Relaxed structures: SrRuO3

One point defect at a time was put into SrRuO3: O vacancy (4-fold site); O vacancy (5-fold site); Ru vacancy. The perfect cell has 30 atoms. Its lattice was held, and the atoms relaxed.

A neutral O vacancy (4-fold site) in SrRuO3 (Cmcm), 30-atom cell, relaxed in LDA (VASP):
{"group": "Amm2", "cell": {"a": 7.342, "b": 9.56, "c": 9.882}, "sites": [["O", "2a", 0, 0, 0.2667], ["O", "4c", 0.2017, 0, 0.9542], ["O", "4c", 0.2948, 0, 0.7137], ["O", "4d", 0, 0.1718, 0.7763], ["O", "4e", 0.5, 0.167, 0.8893], ["O", "8f", 0.2112, 0.1627, 0.4542], ["O", "8f", 0.3016, 0.166, 0.2146], ["Ru", "4c", 0.2412, 0, 0.3292], ["Ru", "8f", 0.2508, 0.1671, 0.8345], ["Sr", "2a", 0, 0, 0.5872], ["Sr", "2b", 0.5, 0, 0.0817], ["Sr", "4d", 0, 0.1687, 0.0789], ["Sr", "4e", 0.5, 0.1675, 0.5885]]}

A neutral O vacancy (4-fold site) in SrRuO3 (Cmcm), 30-atom cell, relaxed in PBE (SIESTA):
{"group": "Amm2", "cell": {"a": 7.49, "b": 9.744, "c": 10.174}, "sites": [["O", "2a", 0, 0, 0.2654], ["O", "4c", 0.2022, 0, 0.954], ["O", "4c", 0.2951, 0, 0.7137], ["O", "4d", 0, 0.1726, 0.7765], ["O", "4e", 0.5, 0.1682, 0.8906], ["O", "8f", 0.2119, 0.1617, 0.4548], ["O", "8f", 0.3007, 0.1654, 0.2139], ["Ru", "4c", 0.2378, 0, 0.3286], ["Ru", "8f", 0.251, 0.1672, 0.8344], ["Sr", "2a", 0, 0, 0.59], ["Sr", "2b", 0.5, 0, 0.0794], ["Sr", "4d", 0, 0.1692, 0.0785], ["Sr", "4e", 0.5, 0.1679, 0.5888]]}

A neutral O vacancy (5-fold site) in SrRuO3 (Cmcm), 30-atom cell, relaxed in LDA (VASP):
29
Lattice="4.78 -4.9411 0 -4.78 -4.9411 0 0 0 -7.3418" pbc="T T T"
O -0.007 -3.766 -6.993
O 3.193 -3.766 -6.993
Sr -0.045 -7.386 -5.484
O 1.593 -5.552 -5.496
O -1.659 -5.412 -5.507
Sr 1.593 -2.489 -5.497
Sr -1.548 -2.445 -5.484
O 0.065 -0.471 -5.507
O -3.187 -3.713 -4.061
O 0 -3.747 -4.008
O 3.186 -3.747 -4.008
Ru 0.009 -9.87 -3.678
Ru -1.602 -4.929 -3.678
Ru 1.593 -4.923 -3.665
O -3.187 -6.125 -3.324
O -0.017 -6.13 -3.337
O 3.203 -6.13 -3.337
Sr 1.593 -7.38 -1.92
O 0.046 -9.326 -1.825
Sr -1.577 -7.43 -1.823
O -1.639 -4.385 -1.825
O 1.593 -4.42 -1.83
Sr -0.016 -2.489 -1.823
O 0.057 -6.183 -0.325
O 3.13 -6.183 -0.325
O -3.187 -6.134 -0.341
Ru -4.721 -4.968 -0.008
Ru -1.652 -4.968 -0.008
Ru 1.593 -4.951 -0.004

A neutral O vacancy (5-fold site) in SrRuO3 (Cmcm), 30-atom cell, relaxed in PBE (SIESTA):
29
Lattice="4.8719 -5.0871 0 -4.8719 -5.0871 0 0 0 -7.4895" pbc="T T T"
O 0.004 -3.874 -7.136
O 3.244 -3.874 -7.136
Sr -0.048 -7.592 -5.588
O 1.624 -5.715 -5.605
O -1.683 -5.584 -5.62
Sr 1.624 -2.552 -5.607
Sr -1.576 -2.505 -5.588
O 0.059 -0.497 -5.62
O -3.248 -3.819 -4.153
O 0.004 -3.854 -4.082
O 3.244 -3.854 -4.082
Ru 0.011 -10.16 -3.751
Ru -1.635 -5.073 -3.751
Ru 1.624 -5.071 -3.741
O -3.248 -6.305 -3.395
O -0.025 -6.312 -3.406
O 3.273 -6.312 -3.406
Sr 1.624 -7.597 -1.983
O 0.048 -9.587 -1.859
Sr -1.611 -7.661 -1.856
O 1.624 -4.551 -1.866
O -1.672 -4.5 -1.859
Sr -0.013 -2.574 -1.856
O 0.07 -6.384 -0.326
O 3.178 -6.384 -0.326
O -3.248 -6.306 -0.344
Ru -4.821 -5.112 -0.011
Ru -1.675 -5.112 -0.011
Ru 1.624 -5.109 -0.003

A neutral Ru vacancy in SrRuO3 (Cmcm), 30-atom cell, relaxed in LDA (VASP):
{"group": "C2/m", "cell": {"a": 9.882, "b": 9.56, "c": 7.342, "beta": 90.0}, "sites": [["O", "4i", 0.0514, 0, 0.7608], ["O", "4i", 0.1194, 0.5, 0.4529], ["O", "4i", 0.1199, 0.5, 0.0432], ["O", "8j", 0.06, 0.3384, 0.7519], ["O", "8j", 0.1192, 0.1668, 0.0508], ["O", "8j", 0.1316, 0.2018, 0.4502], ["Ru", "2a", 0, 0, 0], ["Ru", "4g", 0, 0.3363, 0], ["Ru", "4h", 0, 0.3328, 0.5], ["Sr", "4i", 0.2223, 0, 0.2809], ["Sr", "8j", 0.239, 0.1627, 0.76]]}
